Relaxed structures: Y3Fe7Si2

One point defect at a time was put into Y3Fe7Si2: Y vacancy (16-fold site); Fe-on-Y antisite (16-fold site). The perfect cell has 36 atoms. Its lattice was held, and the atoms relaxed.

Y3Fe7Si2 (C2/m), spin-polarized, relaxed in PBEsol:
{"group": "C2/m", "cell": {"a": 8.795, "b": 5.078, "c": 8.284, "beta": 110.73}, "sites": [["Fe", "2d", 0, 0.5, 0.5], ["Fe", "4i", 0.0779, 0.5, 0.2398], ["Fe", "8j", 0.169, 0.2531, 0.7604], ["Si", "4i", 0.1674, 0.5, 0.0031], ["Y", "2a", 0, 0, 0], ["Y", "4i", 0.1416, 0, 0.4246]]}

Y3Fe7Si2 (C2/m), spin-polarized, relaxed in r2SCAN (doubtful):
{"group": "C2/m", "cell": {"a": 8.973, "b": 5.181, "c": 8.577, "beta": 110.41}, "sites": [["Fe", "2d", 0, 0.5, 0.5], ["Fe", "4i", 0.0777, 0.5, 0.2396], ["Fe", "8j", 0.1691, 0.2531, 0.7605], ["Si", "4i", 0.1683, 0.5, 0.0049], ["Y", "2a", 0, 0, 0], ["Y", "4i", 0.1418, 0, 0.4254]]}

A neutral Y vacancy (16-fold site) in Y3Fe7Si2 (C2/m), 36-atom cell, spin-polarized, relaxed in PBEsol:
35
Lattice="2.5389 -1.4658 -7.748 0 -8.7949 0 -7.6166 4.3974 0" pbc="T T T"
Si -2.552 -4.376 -7.719
Si 2.514 -4.397 -7.719
Si 0.04 -0.023 -7.716
Si -2.54 1.467 -7.747
Y -5.065 2.924 -7.539
Fe 1.306 -8.039 -5.888
Fe -2.524 -5.897 -5.897
Fe -1.269 -3.663 -5.889
Fe 1.223 -3.656 -5.9
Fe -3.839 -3.628 -5.9
Fe -5.078 -1.467 -5.889
Fe -0.002 -1.509 -5.888
Fe -3.771 0.737 -5.897
Fe -1.252 0.723 -5.884
Y 0.002 -5.863 -4.447
Y -2.538 -1.467 -4.447
Fe -0.077 -2.97 -3.872
Fe -5.083 -2.845 -3.872
Fe -2.454 1.417 -3.882
Y -2.784 -4.54 -3.395
Y -5.077 0.283 -3.395
Y 0.214 -0.124 -3.326
Fe -1.267 -6.635 -1.875
Fe -0.035 -4.385 -1.872
Fe -6.318 -2.177 -1.875
Fe -3.836 -2.175 -1.872
Fe -1.274 -2.235 -1.875
Fe -2.504 0.017 -1.875
Fe -5.08 -4.363 -1.794
Fe -6.378 2.183 -1.794
Fe -3.782 2.184 -1.786
Si -0.002 -5.87 -0.036
Y -2.549 -4.403 -0.04
Si -2.534 -1.461 -0.036
Y -5.078 0.012 -0.04

A neutral Y vacancy (16-fold site) in Y3Fe7Si2 (C2/m), 36-atom cell, spin-polarized, relaxed in r2SCAN (doubtful):
35
Lattice="2.5903 -1.4955 -8.0389 0 -8.9732 0 -7.771 4.4866 0" pbc="T T T"
Si -2.603 -4.452 -7.987
Si 2.554 -4.493 -7.987
Si 0.061 -0.035 -7.983
Y -5.162 2.98 -7.936
Fe 1.35 -8.208 -6.11
Fe -2.591 -6.026 -6.124
Fe -3.927 -3.705 -6.122
Fe -1.292 -3.733 -6.116
Fe 1.245 -3.72 -6.122
Fe 0.013 -1.551 -6.11
Fe -5.184 -1.501 -6.116
Fe -1.279 0.739 -6.12
Fe -3.847 0.77 -6.124
Y 0 -5.981 -4.603
Y -2.591 -1.496 -4.603
Fe -0.104 -3.051 -4.002
Fe -5.181 -2.871 -4.002
Fe -2.477 1.43 -4.018
Y -2.85 -4.641 -3.517
Y 0.229 -0.132 -3.48
Y -5.177 0.303 -3.517
Fe -1.3 -6.765 -1.95
Fe -0.032 -4.471 -1.935
Fe -5.183 -4.432 -1.851
Fe -1.295 -2.281 -1.946
Fe -6.443 -2.225 -1.946
Fe -3.915 -2.224 -1.935
Fe -2.562 0.022 -1.95
Fe -6.524 2.218 -1.851
Fe -3.846 2.22 -1.82
Si -0.004 -5.998 -0.054
Si -2.579 -1.484 -0.054
Y -2.607 -4.497 -0.024
Y -5.18 0.02 -0.024
Si -5.196 3 -0.017

A neutral Fe-on-Y antisite (16-fold site) in Y3Fe7Si2 (C2/m), 36-atom cell, spin-polarized, relaxed in PBEsol:
36
Lattice="2.5389 -1.4658 -7.748 0 -8.7949 0 -7.6166 4.3974 0" pbc="T T T"
Si -2.539 -4.411 -7.732
Si -5.066 0.007 -7.732
Si -0.018 0.011 -7.73
Y -5.083 2.935 -7.646
Fe 1.313 -8.118 -5.87
Fe -2.611 -5.878 -5.869
Fe -3.857 -3.724 -5.872
Fe -1.245 -3.655 -5.888
Fe 1.297 -3.593 -5.872
Fe -5.073 -1.492 -5.888
Fe 0.071 -1.475 -5.87
Fe -1.292 0.746 -5.88
Fe -3.832 0.803 -5.869
Y 0.002 -5.865 -4.463
Y -2.536 -1.467 -4.463
Fe -5.087 2.937 -4.42
Fe -5.08 -2.961 -3.881
Fe 0.025 -2.915 -3.881
Fe -2.561 1.479 -3.878
Y -2.608 -4.437 -3.33
Y 0.065 -0.038 -3.298
Y -5.078 0.08 -3.33
Fe -1.287 -6.606 -1.861
Fe -5.074 -4.405 -1.892
Fe -0.003 -4.379 -1.865
Fe -6.326 -2.202 -1.865
Fe -3.826 -2.205 -1.865
Fe -1.256 -2.215 -1.865
Fe -2.539 0.021 -1.861
Fe -6.338 2.199 -1.892
Fe -3.816 2.203 -1.893
Si 0.003 -5.866 -0.024
Y -2.532 -4.394 0
Si -2.535 -1.467 -0.024
Y -5.077 -0.008 0
Si -5.076 2.931 -0.02

A neutral Fe-on-Y antisite (16-fold site) in Y3Fe7Si2 (C2/m), 36-atom cell, spin-polarized, relaxed in r2SCAN (doubtful):
36
Lattice="2.5903 -1.4955 -8.0389 0 -8.9732 0 -7.771 4.4866 0" pbc="T T T"
Y 0.004 -5.98 -8.037
Si -2.597 -4.501 -8.006
Y -2.59 -1.501 -8.037
Si -5.172 0.013 -8.006
Si -0.001 0.001 -8.004
Y -5.184 2.993 -7.953
Fe 1.334 -8.271 -6.085
Fe -2.651 -5.996 -6.088
Fe -3.929 -3.787 -6.088
Fe -1.274 -3.729 -6.114
Fe 1.316 -3.677 -6.088
Fe -5.178 -1.519 -6.114
Fe 0.059 -1.507 -6.085
Fe -3.904 0.807 -6.088
Fe -1.316 0.76 -6.11
Y 0 -5.983 -4.616
Y -2.589 -1.495 -4.616
Fe -5.184 2.993 -4.629
Fe -5.181 -3.025 -4.021
Fe 0.029 -2.974 -4.021
Fe -2.62 1.513 -4.02
Y -2.665 -4.53 -3.458
Y -5.181 0.086 -3.458
Y 0.073 -0.042 -3.438
Fe -5.178 -4.489 -1.954
Fe -6.473 2.242 -1.954
Fe -3.889 2.245 -1.954
Fe -1.315 -6.741 -1.933
Fe -0.002 -4.467 -1.934
Fe -6.454 -2.25 -1.934
Fe -3.903 -2.251 -1.934
Fe -1.278 -2.259 -1.934
Fe -2.59 0.022 -1.933
Si -0.001 -5.994 -0.039
Si -2.58 -1.489 -0.039
Si -5.189 2.996 -0.036
